Relaxed structures: Y2Sc3Ga2N7

In Y2Sc3Ga2N7, every Y atom was replaced by Al, In, La or Lu. Each began in the structure of Y2Sc3Ga2N7, and the atoms and the lattice relaxed within its symmetry.

Y2Sc3Ga2N7 (I4mm), unstable to distortion according to a learned potential, relaxed in PBEsol (VASP):
{"group": "I4mm", "cell": {"a": 3.223, "c": 31.982}, "sites": [["Ga", "2a", 0, 0, 0.7126], ["Ga", "2a", 0, 0, 0.846], ["N", "2a", 0, 0, 0.0796], ["N", "2a", 0, 0, 0.215], ["N", "2a", 0, 0, 0.3494], ["N", "2a", 0, 0, 0.509], ["N", "2a", 0, 0, 0.6492], ["N", "2a", 0, 0, 0.7827], ["N", "2a", 0, 0, 0.9285], ["Sc", "2a", 0, 0, 0.1468], ["Sc", "2a", 0, 0, 0.2802], ["Sc", "2a", 0, 0, 0.5772], ["Y", "2a", 0, 0, 0.0032], ["Y", "2a", 0, 0, 0.4206]]}

Al2Sc3Ga2N7 (I4mm), relaxed in PBEsol (VASP):
{"group": "I4mm", "cell": {"a": 3.064, "c": 29.822}, "sites": [["Al", "2a", 0, 0, 0.4294], ["Al", "2a", 0, 0, 0.9956], ["Ga", "2a", 0, 0, 0.7156], ["Ga", "2a", 0, 0, 0.8621], ["N", "2a", 0, 0, 0.0647], ["N", "2a", 0, 0, 0.2158], ["N", "2a", 0, 0, 0.3638], ["N", "2a", 0, 0, 0.494], ["N", "2a", 0, 0, 0.642], ["N", "2a", 0, 0, 0.7892], ["N", "2a", 0, 0, 0.93], ["Sc", "2a", 0, 0, 0.1426], ["Sc", "2a", 0, 0, 0.2899], ["Sc", "2a", 0, 0, 0.5654]]}

In2Sc3Ga2N7 (I4mm), unstable to distortion according to a learned potential, relaxed in PBEsol (VASP):
{"group": "I4mm", "cell": {"a": 3.169, "c": 31.235}, "sites": [["Ga", "2a", 0, 0, 0.7158], ["Ga", "2a", 0, 0, 0.8531], ["In", "2a", 0, 0, 0.0011], ["In", "2a", 0, 0, 0.4242], ["N", "2a", 0, 0, 0.0761], ["N", "2a", 0, 0, 0.2155], ["N", "2a", 0, 0, 0.3533], ["N", "2a", 0, 0, 0.5007], ["N", "2a", 0, 0, 0.6467], ["N", "2a", 0, 0, 0.7838], ["N", "2a", 0, 0, 0.9218], ["Sc", "2a", 0, 0, 0.1477], ["Sc", "2a", 0, 0, 0.2847], ["Sc", "2a", 0, 0, 0.5756]]}

La2Sc3Ga2N7 (I4mm), unstable to distortion according to a learned potential, relaxed in PBEsol (VASP):
{"group": "I4mm", "cell": {"a": 3.245, "c": 34.623}, "sites": [["Ga", "2a", 0, 0, 0.7103], ["Ga", "2a", 0, 0, 0.8327], ["La", "2a", 0, 0, 0.0078], ["La", "2a", 0, 0, 0.4123], ["N", "2a", 0, 0, 0.0886], ["N", "2a", 0, 0, 0.2137], ["N", "2a", 0, 0, 0.3397], ["N", "2a", 0, 0, 0.5251], ["N", "2a", 0, 0, 0.6529], ["N", "2a", 0, 0, 0.7757], ["N", "2a", 0, 0, 0.9335], ["Sc", "2a", 0, 0, 0.1495], ["Sc", "2a", 0, 0, 0.2731], ["Sc", "2a", 0, 0, 0.5851]]}

Lu2Sc3Ga2N7 (I4mm), unstable to distortion according to a learned potential, relaxed in PBEsol (VASP):
{"group": "I4mm", "cell": {"a": 3.197, "c": 31.243}, "sites": [["Ga", "2a", 0, 0, 0.7144], ["Ga", "2a", 0, 0, 0.8517], ["Lu", "2a", 0, 0, 0.0016], ["Lu", "2a", 0, 0, 0.4234], ["N", "2a", 0, 0, 0.076], ["N", "2a", 0, 0, 0.2152], ["N", "2a", 0, 0, 0.3523], ["N", "2a", 0, 0, 0.503], ["N", "2a", 0, 0, 0.6474], ["N", "2a", 0, 0, 0.7841], ["N", "2a", 0, 0, 0.9253], ["Sc", "2a", 0, 0, 0.1468], ["Sc", "2a", 0, 0, 0.2832], ["Sc", "2a", 0, 0, 0.5755]]}

In2Sc3Ga2N7 (I4mm), held on the lattice of Y2Sc3Ga2N7, relaxed in r2SCAN (VASP):
{"group": "I4mm", "cell": {"a": 3.256, "c": 31.897}, "sites": [["Ga", "2a", 0, 0, 0.7164], ["Ga", "2a", 0, 0, 0.8532], ["In", "2a", 0, 0, 0.0012], ["In", "2a", 0, 0, 0.4232], ["N", "2a", 0, 0, 0.0761], ["N", "2a", 0, 0, 0.2158], ["N", "2a", 0, 0, 0.3528], ["N", "2a", 0, 0, 0.5002], ["N", "2a", 0, 0, 0.6475], ["N", "2a", 0, 0, 0.7835], ["N", "2a", 0, 0, 0.9205], ["Sc", "2a", 0, 0, 0.1488], ["Sc", "2a", 0, 0, 0.2848], ["Sc", "2a", 0, 0, 0.5762]]}

In2Sc3Ga2N7 (I4mm), held on the lattice of Y2Sc3Ga2N7, relaxed in PBEsol (VASP):
{"group": "I4mm", "cell": {"a": 3.223, "c": 31.99}, "sites": [["Ga", "2a", 0, 0, 0.7164], ["Ga", "2a", 0, 0, 0.8531], ["In", "2a", 0, 0, 0.002], ["In", "2a", 0, 0, 0.4233], ["N", "2a", 0, 0, 0.0767], ["N", "2a", 0, 0, 0.2155], ["N", "2a", 0, 0, 0.3524], ["N", "2a", 0, 0, 0.5005], ["N", "2a", 0, 0, 0.6469], ["N", "2a", 0, 0, 0.783], ["N", "2a", 0, 0, 0.9201], ["Sc", "2a", 0, 0, 0.1486], ["Sc", "2a", 0, 0, 0.2846], ["Sc", "2a", 0, 0, 0.5769]]}
